Relaxed structures: PdAl2Ge2

In PdAl2Ge2, every Ge atom was replaced by Si or Sn. Each began in the structure of PdAl2Ge2, and the atoms and the lattice relaxed within its symmetry.

PdAl2Si2 (P-3m1), held on the lattice of PdAl2Ge2, relaxed in LDA (VASP):
{"group": "P-3m1", "cell": {"a": 4.052, "c": 6.111}, "sites": [["Al", "2d", "1/3", "2/3", 0.8435], ["Pd", "1a", 0, 0, 0], ["Si", "2d", "1/3", "2/3", 0.3951]]}
